Relaxed structures: NpFe4Al8

The amount of Si in NpFe4Al8 was varied, by putting it in place of one Al atom (14-fold site) in cells of 26 and 13 atoms. In each cell the atoms and the lattice relaxed.

NpFe4Al8 (I4/mmm), spin-polarized, relaxed in PBEsol:
{"group": "I4/mmm", "cell": {"a": 8.622, "c": 4.937}, "sites": [["Al", "8i", 0, 0.3401, 0], ["Al", "8j", 0, 0.2181, 0.5], ["Fe", "8f", 0.25, 0.25, 0.25], ["Np", "2a", 0, 0, 0]]}

Si substituting for Al (14-fold site) in NpFe4Al8 (I4/mmm), 6.25% Si, spin-polarized, relaxed in PBEsol:
26
Lattice="-4.2937 -4.2941 2.4675 -4.2937 4.2941 -2.4675 4.2937 -4.2936 -7.4016" pbc="T T T"
Al -0.002 -1.876 -7.403
Al -1.886 -0.005 -7.399
Fe 2.152 -6.413 -6.181
Fe -2.141 -2.157 -6.172
Fe 2.135 -2.188 -6.181
Al -0.002 -5.674 -4.917
Al -2.415 -4.305 -4.939
Al -0.014 -2.92 -4.917
Al -4.297 -2.437 -4.936
Al -2.929 0 -4.935
Fe -2.158 -2.146 -3.694
Fe 2.136 -2.148 -3.708
Np -4.292 -4.294 -2.467
Al -1.375 -4.294 -2.467
Al -0.003 -1.856 -2.466
Al -4.308 -1.373 -2.484
Al -1.886 0.005 -2.47
Al -4.296 1.381 -2.485
Fe -6.434 -2.136 -1.229
Fe -2.159 -2.106 -1.221
Fe -2.142 2.12 -1.221
Al -2.415 -4.283 0.005
Al -4.295 -2.418 0.002
Al -5.61 0 0
Si -2.878 0 0
Np -0.01 0 0

Si substituting for Al (14-fold site) in NpFe4Al8 (I4/mmm), 12.5% Si, spin-polarized, relaxed in PBEsol:
13
Lattice="0 0 -4.9352 4.2742 -4.2751 -2.4676 -4.2742 -4.2751 -2.4676" pbc="T T T"
Al -0.005 -6.698 -7.403
Fe 2.131 -6.383 -6.177
Fe 2.131 -2.167 -6.177
Al -0.016 -5.649 -4.935
Al -2.395 -4.275 -4.935
Al 2.381 -4.275 -4.935
Al -0.016 -2.902 -4.935
Fe 2.131 -6.383 -3.693
Fe 2.131 -2.167 -3.693
Al -1.314 -4.275 -2.468
Si 1.401 -4.275 -2.468
Np 4.266 -4.275 -2.468
Al -0.005 -1.852 -2.468
